Relaxed structures: SiGe

One point defect at a time was put into SiGe: Si vacancy (site 2 of 6); Ge vacancy (site 4 of 6); Ge vacancy (site 5 of 6). The perfect cell has 36 atoms. Its lattice was held, and the atoms relaxed.

SiGe (Cm), relaxed in PBE (GPAW):
{"group": "Cm", "cell": {"a": 17.288, "b": 3.972, "c": 7.935, "beta": 103.27}, "sites": [["Ge", "2a", 0.086, 0, 0.2931], ["Ge", "2a", 0.0861, 0, 0.793], ["Ge", "2a", 0.2511, 0.5, 0.624], ["Ge", "2a", 0.4131, 0, 0.9579], ["Ge", "2a", 0.4977, 0.5, 0.4981], ["Ge", "2a", 0.4996, 0.5, 0.0004], ["Si", "2a", 0.1686, 0.5, 0.3312], ["Si", "2a", 0.1696, 0.5, 0.8379], ["Si", "2a", 0.2501, 0.5, 0.1266], ["Si", "2a", 0.3304, 0, 0.1697], ["Si", "2a", 0.334, 0, 0.6626], ["Si", "2a", 0.4138, 0, 0.4555]]}

A neutral Si vacancy (site 2 of 6) in SiGe (Cm), 36-atom cell, relaxed in PBE (GPAW):
35
Lattice="-1.8203 3.972 7.7232 -6.8239 1.986 -7.7227 -8.6441 -5.9581 0.0005" pbc="T T T"
Ge -6.841 2.033 -7.575
Si -11.48 -1.973 -6.691
Si -10.16 0.002 -6.34
Ge -14.349 -3.734 -5.325
Si -9.198 0.011 -4.155
Ge -7.771 1.999 -3.872
Ge -7.843 -1.988 -3.828
Ge -12.452 -2.015 -3.088
Ge -3.672 -0.007 -2.873
Si -10.985 -3.95 -2.604
Si -11.01 -0.055 -2.601
Ge -15.497 -0.009 -1.551
Ge -6.842 1.99 -1.564
Ge -6.855 -1.977 -1.541
Si -14.112 -1.985 -1.241
Si -5.475 0.001 -1.209
Ge -10.125 -3.948 -0.294
Ge -10.169 -0.027 -0.28
Ge -10.121 3.984 -0.236
Ge -8.731 1.971 0.038
Ge -8.67 -2 0.151
Si -13.262 -1.997 1.012
Si -4.614 0.019 1.03
Si -11.995 0.008 1.376
Si -3.29 1.992 1.353
Ge -7.769 1.975 2.307
Ge -7.512 -2.224 2.377
Si -6.404 -0.034 2.606
Si -6.412 4.006 2.585
Si -11.008 -0.019 3.556
Si -2.352 1.989 3.565
Ge -9.575 -2.004 3.848
Ge -5.481 0.009 4.875
Si -4.107 2 5.185
Si -7.315 0 6.528

A neutral Ge vacancy (site 4 of 6) in SiGe (Cm), 36-atom cell, relaxed in PBE (GPAW):
35
Lattice="-1.8203 3.972 7.7232 -6.8239 1.986 -7.7227 -8.6441 -5.9581 0.0005" pbc="T T T"
Ge -6.886 1.973 -7.461
Si -11.422 -2.01 -6.73
Si -10.093 -0.01 -6.408
Si -13.193 -2.023 -5.111
Ge -6.051 1.974 -4.995
Si -9.094 0.18 -4.252
Ge -7.779 -1.906 -3.968
Ge -12.215 -1.951 -2.895
Si -10.878 -3.976 -2.593
Si -10.837 0.038 -2.648
Ge -6.68 2.001 -2.028
Ge -6.784 -1.974 -1.651
Ge -15.476 -0.016 -1.477
Si -14.046 -1.986 -1.271
Si -5.41 0.011 -1.311
Ge -10.039 0.023 -0.355
Ge -10.08 -3.979 -0.28
Ge -10.072 3.956 -0.312
Ge -8.553 1.999 -0.212
Ge -8.65 -1.986 0.011
Si -4.571 0.005 0.945
Si -13.216 -1.971 0.981
Si -11.876 0.009 1.29
Si -3.266 1.984 1.349
Ge -7.653 1.998 2.155
Ge -7.704 -1.998 2.315
Si -6.334 -0.005 2.551
Si -6.35 4.004 2.578
Si -10.961 0.001 3.509
Si -2.282 1.811 3.522
Ge -9.638 -2.067 3.908
Ge -5.452 -0.001 4.833
Ge -5.394 3.942 4.807
Si -4.028 1.956 5.106
Si -7.27 -0.005 6.476

A neutral Ge vacancy (site 5 of 6) in SiGe (Cm), 36-atom cell, spin-polarized, relaxed in PBE (GPAW):
35
Lattice="-1.8203 3.972 7.7232 -6.8239 1.986 -7.7227 -8.6441 -5.9581 0.0005" pbc="T T T"
Ge -15.396 -3.936 -7.689
Si -11.375 -1.975 -6.688
Si -10.047 0.004 -6.422
Ge -14.393 -3.849 -5.37
Si -12.933 -1.876 -4.834
Si -9.19 -0.008 -4.198
Ge -7.807 -1.991 -3.882
Ge -7.762 1.978 -3.879
Si -11.122 -0.22 -2.78
Si -11.093 -3.813 -2.648
Ge -6.794 -2.002 -1.597
Ge -15.337 -0.041 -1.613
Ge -6.744 1.984 -1.616
Si -13.944 -2.037 -1.309
Si -5.419 -0.025 -1.255
Ge -10.165 -0.08 -0.458
Ge -10.101 -3.968 -0.402
Ge -10.026 3.999 -0.313
Ge -8.692 1.944 -0.062
Ge -8.662 -2.01 0.021
Si -13.19 -1.998 0.96
Si -4.55 0.001 0.982
Si -11.889 -0.003 1.3
Si -3.226 1.979 1.304
Ge -7.737 1.983 2.227
Ge -7.647 -2.002 2.317
Si -6.357 3.975 2.537
Si -6.343 0.029 2.569
Si -11.047 0.02 3.547
Si -2.301 1.989 3.515
Ge -9.605 -1.958 3.867
Ge -5.423 -0.023 4.838
Ge -5.439 3.984 4.809
Si -4.042 1.997 5.127
Si -7.232 0.002 6.502
